Relaxed structures from a DFT study of W on Ga's site in Ga2O3 (C2/m); octahedral Ga site

They can include metastable forms, forms that only their symmetry keeps from distorting, and reference structures, such as a clean host or a free molecule. Many lattices were held, and may come from another functional.

A supercell with the defect (35 Ga, 54 O and 1 W atoms, charge +3), relaxed in r2SCAN:
90
Lattice="0 9.1397 0 7.5287 4.5699 -5.651 -10.8849 0 -5.6579" pbc="T T T"
O -3.659 6.112 -9.94
O -3.624 9.14 -9.939
O -3.659 12.167 -9.941
Ga -2.768 4.57 -9.579
Ga -2.641 7.616 -9.642
Ga -2.64 10.663 -9.642
O -5.91 4.57 -9.126
O 0.283 5.989 -9.064
O -5.936 7.627 -9.11
O 0.197 9.138 -9.102
O -5.936 10.654 -9.11
O 0.282 12.289 -9.062
O -2.164 4.57 -7.853
O -2.143 7.597 -7.87
O -2.143 10.681 -7.87
Ga -5.432 4.569 -7.367
Ga -5.39 7.626 -7.375
Ga -5.39 10.653 -7.374
Ga 0.668 9.139 -7.31
Ga 0.722 6.099 -7.158
Ga 0.724 12.18 -7.155
O 1.705 4.57 -7.063
O 1.683 7.625 -7.068
O 1.684 10.653 -7.069
O -4.458 3.047 -7.018
O -4.459 6.093 -7.018
O -4.419 9.139 -7.01
Ga -8.721 1.566 -6.783
Ga -8.674 4.568 -6.761
Ga -8.722 7.573 -6.784
Ga -2.541 3.047 -6.688
Ga 3.626 4.569 -6.69
Ga -2.541 6.092 -6.688
Ga 3.602 7.626 -6.697
Ga -2.498 9.139 -6.723
Ga 3.602 10.651 -6.698
O -6.746 1.418 -5.991
O -0.666 3.052 -5.971
O -6.782 4.569 -6.043
O 5.492 4.569 -6.009
O -0.666 6.086 -5.97
O 5.485 7.622 -6.007
O -6.746 7.722 -5.99
O -0.645 9.139 -5.995
O 5.485 10.656 -6.006
O -8.781 2.98 -5.292
O -2.732 4.569 -5.288
O 3.422 6.094 -5.317
O -8.781 6.159 -5.292
O -2.705 7.62 -5.309
O 3.424 9.139 -5.304
O -2.705 10.658 -5.308
O 3.422 12.184 -5.318
O -8.809 9.139 -5.18
Ga -6.935 3.133 -4.659
Ga -6.935 6.002 -4.659
Ga 5.308 6.103 -4.623
Ga -0.81 7.623 -4.576
W -6.961 9.137 -4.567
Ga 5.329 9.14 -4.624
Ga -0.81 10.657 -4.576
Ga 5.309 12.177 -4.623
Ga -0.847 4.57 -4.549
O -5.08 3.024 -4.278
O 1.089 4.569 -4.279
O -5.08 6.114 -4.278
O 1.104 7.614 -4.259
O -5.066 9.14 -4.295
O 1.103 10.664 -4.26
Ga -3.972 1.57 -3.98
Ga 2.099 3.052 -4.002
Ga -4.068 4.569 -3.987
Ga 2.099 6.087 -4.001
Ga -3.972 7.569 -3.981
Ga 2.104 9.139 -3.986
O -1.196 3.038 -3.424
O -1.196 6.103 -3.424
O -1.191 9.14 -3.436
O -3.592 1.518 -2.212
O 2.61 3.052 -2.222
O -3.594 4.568 -2.221
O 2.609 6.087 -2.221
O -3.592 7.62 -2.213
O 2.543 9.139 -2.165
Ga -0.71 3.053 -1.655
Ga -0.709 6.086 -1.655
Ga -0.711 9.14 -1.666
O 0.289 1.525 -1.358
O 0.318 4.57 -1.365
O 0.288 7.615 -1.358

A supercell with the defect (63 Ga, 96 O and 1 W atoms, charge +3), relaxed in r2SCAN:
160
Lattice="0 -12.1863 0 10.8849 0 5.6579 -2.7817 -6.0931 11.3065" pbc="T T T"
O -0.3 -10.646 1.354
O -0.27 -7.622 1.362
O -0.27 -4.563 1.362
O -0.299 -1.539 1.354
Ga 0.582 -12.185 1.738
Ga 0.711 -9.139 1.674
Ga 0.708 -6.092 1.668
Ga 0.711 -3.046 1.674
O 3.65 -10.769 2.249
O 3.554 -7.615 2.214
O 3.554 -4.573 2.214
O 3.65 -1.418 2.249
O 1.216 -9.159 3.44
O 1.191 -6.092 3.443
O 1.216 -3.026 3.44
O 1.209 -12.185 3.45
Ga 4.033 -7.605 3.998
Ga 4.034 -4.584 3.998
Ga 4.086 -10.654 4.148
Ga 4.086 -1.534 4.148
O 5.065 -12.187 4.246
O 5.046 -9.127 4.242
O 5.046 -3.061 4.242
O 5.04 -6.094 4.268
Ga 0.802 -13.709 4.618
Ga 6.978 -12.186 4.639
Ga 0.801 -10.661 4.618
Ga 6.964 -9.124 4.622
Ga 0.822 -7.619 4.598
Ga 6.96 -6.093 4.609
Ga 0.822 -4.565 4.598
Ga 6.964 -3.062 4.622
O 2.694 -13.702 5.324
O 8.843 -12.186 5.304
O 2.694 -10.67 5.324
O 8.839 -9.14 5.3
O 2.707 -7.621 5.305
O 8.853 -6.093 5.3
O 2.707 -4.565 5.305
O 8.839 -3.047 5.3
O 0.645 -12.186 6.006
O 6.77 -10.661 6.008
O 0.654 -9.144 6.003
O 6.786 -7.613 6.006
O 0.656 -6.093 6.013
O 6.786 -4.573 6.005
O 0.654 -3.042 6.002
O 6.77 -1.526 6.008
Ga 2.516 -12.186 6.738
Ga 8.66 -10.652 6.71
Ga 2.529 -9.132 6.715
Ga 8.687 -7.612 6.708
Ga 2.541 -6.093 6.684
Ga 8.687 -4.574 6.708
Ga 2.53 -3.055 6.715
Ga 8.661 -1.535 6.71
O -1.694 -13.716 7.033
O 4.445 -12.186 7.011
O -1.694 -10.657 7.034
O 4.444 -9.141 7.026
O 4.443 -6.093 7.049
O 4.445 -3.045 7.026
O -1.67 -7.612 7.071
O -1.67 -4.575 7.071
Ga -0.684 -15.226 7.3
Ga 5.444 -13.708 7.338
Ga -0.709 -12.187 7.295
Ga 5.444 -10.664 7.338
Ga -0.684 -9.147 7.301
Ga 5.452 -7.617 7.314
Ga -0.665 -6.094 7.329
Ga 5.452 -4.569 7.314
O 2.172 -13.718 7.87
O 8.336 -12.186 7.86
O 2.172 -10.655 7.871
O 8.32 -9.133 7.864
O 2.157 -7.606 7.869
O 8.344 -6.093 7.867
O 2.158 -4.58 7.869
O 8.32 -3.054 7.863
O -0.19 -15.221 9.091
O 5.916 -13.706 9.108
O -0.202 -12.187 9.068
O 5.916 -10.666 9.108
O -0.19 -9.151 9.092
O 5.907 -7.623 9.097
O 5.908 -4.563 9.097
O -0.246 -6.093 9.159
Ga 2.676 -13.706 9.628
Ga 8.77 -12.186 9.65
Ga 2.676 -10.666 9.628
Ga 8.792 -9.14 9.641
Ga 2.718 -7.609 9.6
Ga 8.821 -6.093 9.643
Ga 2.718 -4.576 9.601
Ga 8.792 -3.046 9.641
O 9.79 -13.703 9.917
O 3.655 -12.186 9.935
O 9.79 -10.669 9.917
O 9.804 -7.625 9.937
O 9.804 -4.56 9.936
O 3.645 -15.233 9.965
O 3.644 -9.138 9.965
O 3.67 -6.092 9.98
Ga -0.631 -16.703 10.189
Ga -0.576 -13.684 10.216
Ga -0.575 -10.691 10.215
Ga -0.631 -7.669 10.19
Ga 5.605 -6.093 10.241
Ga 5.581 -15.228 10.259
Ga 5.566 -12.186 10.273
Ga 5.581 -9.144 10.259
O 1.315 -13.707 10.932
O 1.315 -10.666 10.932
O 1.359 -16.862 10.978
O 7.459 -15.239 10.959
O 7.444 -12.186 10.965
O 7.459 -9.133 10.959
O 1.36 -7.509 10.978
O 7.474 -6.093 10.952
O -0.731 -12.187 11.647
O -0.678 -15.319 11.685
O 5.383 -13.719 11.672
O 5.383 -10.654 11.672
O -0.677 -9.053 11.686
O 5.403 -7.608 11.658
O 5.403 -4.579 11.658
O -0.705 -6.093 11.794
Ga 1.175 -15.11 12.302
Ga 1.174 -9.264 12.304
Ga 7.277 -13.712 12.367
Ga 1.134 -12.187 12.36
Ga 7.277 -10.662 12.367
Ga 7.312 -7.615 12.352
W 1.144 -6.094 12.395
Ga 7.313 -4.572 12.352
O 3.032 -15.253 12.697
O 3.037 -12.186 12.679
O 3.032 -9.119 12.697
O 3.044 -6.093 12.678
Ga 4.14 -16.708 12.987
Ga 4.052 -13.701 12.977
Ga 4.051 -10.671 12.977
Ga 4.139 -7.664 12.987
O 6.915 -15.246 13.518
O 6.932 -12.187 13.528
O 6.915 -9.129 13.518
O 6.921 -6.094 13.511
O 4.52 -13.713 14.748
O 4.52 -10.66 14.748
O 4.511 -16.763 14.76
O 4.511 -7.609 14.76
Ga 7.381 -15.226 15.292
Ga 7.409 -12.187 15.302
Ga 7.381 -9.149 15.292
Ga 7.378 -6.094 15.286
O 8.379 -16.757 15.602
O 8.411 -13.72 15.589
O 8.411 -10.654 15.589
O 8.378 -7.617 15.603

A supercell with the defect (35 Ga, 54 O and 1 W atoms, charge +3), relaxed in HSE06:
90
Lattice="0 9.1259 0 7.529 4.563 -5.6313 -10.8985 0 -5.6559" pbc="T T T"
O -3.665 6.103 -9.926
O -3.627 9.126 -9.926
O -3.664 12.149 -9.926
Ga -2.788 4.563 -9.558
Ga -2.655 7.604 -9.626
Ga -2.655 10.647 -9.626
O -5.897 4.563 -9.107
O -5.923 7.616 -9.09
O 0.207 9.125 -9.081
O -5.923 10.637 -9.089
O 0.285 5.969 -9.038
O 0.284 12.283 -9.036
O -2.173 7.586 -7.857
O -2.173 10.666 -7.857
O -2.199 4.564 -7.835
Ga -5.43 4.563 -7.352
Ga -5.388 7.617 -7.358
Ga -5.388 10.636 -7.357
Ga 0.669 9.126 -7.291
Ga 0.726 6.089 -7.126
Ga 0.728 12.163 -7.124
O -4.47 3.043 -7
O 1.698 4.563 -7.03
O -4.471 6.085 -7
O 1.674 7.613 -7.044
O -4.426 9.126 -6.996
O 1.675 10.638 -7.044
Ga -8.736 1.566 -6.784
Ga -8.689 4.563 -6.764
Ga -8.737 7.56 -6.784
Ga -2.55 3.042 -6.674
Ga 3.628 4.563 -6.677
Ga -2.55 6.084 -6.673
Ga 3.599 7.616 -6.681
Ga -2.503 9.126 -6.712
Ga 3.6 10.636 -6.682
O -6.755 1.411 -5.987
O -0.673 3.048 -5.964
O -6.795 4.563 -6.048
O 5.49 4.563 -6.001
O -0.673 6.077 -5.964
O 5.483 7.612 -5.996
O -6.756 7.716 -5.986
O -0.653 9.126 -5.992
O 5.484 10.64 -5.996
O -8.787 2.973 -5.282
O -2.738 4.562 -5.264
O 3.425 6.086 -5.293
O -8.786 6.153 -5.282
O -2.711 7.606 -5.285
O 3.425 9.126 -5.279
O -2.711 10.644 -5.285
O 3.425 12.166 -5.294
O -8.813 9.125 -5.163
Ga -6.944 3.134 -4.662
Ga -6.944 5.989 -4.661
Ga 5.312 6.095 -4.604
Ga -0.814 7.611 -4.56
W -6.977 9.124 -4.561
Ga 5.332 9.126 -4.604
Ga -0.814 10.641 -4.56
Ga 5.312 12.158 -4.604
Ga -0.852 4.563 -4.532
O -5.092 3.021 -4.277
O 1.09 4.562 -4.271
O -5.093 6.104 -4.276
O 1.104 7.602 -4.253
O -5.081 9.126 -4.297
O 1.104 10.648 -4.254
Ga -3.994 1.568 -3.98
Ga 2.091 3.047 -3.998
Ga -4.085 4.563 -3.984
Ga 2.091 6.078 -3.998
Ga -3.994 7.558 -3.981
Ga 2.094 9.126 -3.981
O -1.176 3.034 -3.41
O -1.176 6.093 -3.41
O -1.17 9.126 -3.423
O -3.617 1.517 -2.218
O 2.591 3.047 -2.221
O -3.619 4.563 -2.223
O 2.591 6.079 -2.221
O -3.617 7.608 -2.218
O 2.524 9.126 -2.16
Ga -0.702 9.127 -1.657
Ga -0.702 3.049 -1.645
Ga -0.702 6.078 -1.645
O 0.29 1.524 -1.35
O 0.318 4.564 -1.358
O 0.289 7.604 -1.35

A supercell with the defect (35 Ga, 54 O and 1 W atoms, charge +3), relaxed in PBEsol:
90
Lattice="0 9.148 0 7.5225 4.574 -5.6366 -10.8866 0 -5.6577" pbc="T T T"
O -3.664 6.119 -9.926
O -3.625 9.148 -9.926
O -3.664 12.177 -9.927
Ga -2.778 4.574 -9.565
Ga -2.648 7.623 -9.627
Ga -2.648 10.673 -9.627
O -5.921 4.575 -9.113
O -5.947 7.636 -9.1
O 0.178 9.148 -9.082
O -5.947 10.663 -9.099
O 0.274 5.998 -9.046
O 0.272 12.299 -9.043
O -2.14 7.602 -7.859
O -2.14 10.692 -7.859
O -2.164 4.575 -7.842
Ga -5.432 4.574 -7.357
Ga -5.384 7.633 -7.372
Ga -5.383 10.663 -7.371
Ga 0.667 9.148 -7.295
O 1.702 4.575 -7.051
Ga 0.72 6.104 -7.144
O 1.678 7.632 -7.056
O 1.679 10.664 -7.057
Ga 0.722 12.193 -7.141
O -4.462 3.051 -7.008
O -4.463 6.098 -7.007
O -4.419 9.147 -7.001
Ga -8.726 1.565 -6.784
Ga -8.673 4.573 -6.763
Ga -8.727 7.581 -6.785
Ga -2.544 3.051 -6.682
Ga 3.622 4.573 -6.68
Ga -2.544 6.097 -6.681
Ga 3.597 7.634 -6.687
Ga -2.497 9.147 -6.717
Ga 3.598 10.661 -6.688
O -6.742 1.412 -5.991
O -0.669 3.055 -5.959
O -6.785 4.573 -6.035
O 5.487 4.574 -5.993
O -0.669 6.09 -5.958
O 5.481 7.631 -5.992
O -6.742 7.736 -5.99
O -0.648 9.148 -5.983
O 5.481 10.665 -5.992
O -8.78 2.978 -5.29
O -2.737 4.574 -5.28
O 3.418 6.101 -5.305
O -8.779 6.172 -5.29
O -2.707 7.625 -5.302
O 3.419 9.148 -5.293
O -2.708 10.67 -5.301
O 3.418 12.196 -5.306
O -8.818 9.148 -5.184
Ga -6.94 3.136 -4.645
Ga -6.939 6.01 -4.646
Ga 5.304 6.109 -4.607
Ga -0.814 7.629 -4.563
W -6.963 9.146 -4.577
Ga 5.326 9.149 -4.611
Ga -0.814 10.668 -4.563
Ga 5.304 12.189 -4.606
Ga -0.851 4.575 -4.537
O -5.084 3.027 -4.274
O 1.086 4.573 -4.268
O -5.083 6.12 -4.273
O -5.063 9.148 -4.29
O 1.1 7.621 -4.249
O 1.1 10.673 -4.249
Ga -3.978 1.571 -3.976
Ga 2.092 3.054 -3.994
Ga -4.076 4.574 -3.983
Ga 2.092 6.092 -3.994
Ga -3.977 7.577 -3.977
Ga 2.098 9.147 -3.979
O -1.205 3.042 -3.416
O -1.205 6.108 -3.416
O -1.203 9.149 -3.429
O -3.585 1.52 -2.211
O 2.615 3.052 -2.217
O -3.589 4.573 -2.222
O 2.615 6.094 -2.217
O -3.584 7.626 -2.212
O 2.548 9.147 -2.16
Ga -0.705 3.058 -1.652
Ga -0.705 6.092 -1.652
Ga -0.71 9.149 -1.663
O 0.286 1.527 -1.356
O 0.32 4.575 -1.361
O 0.285 7.623 -1.356
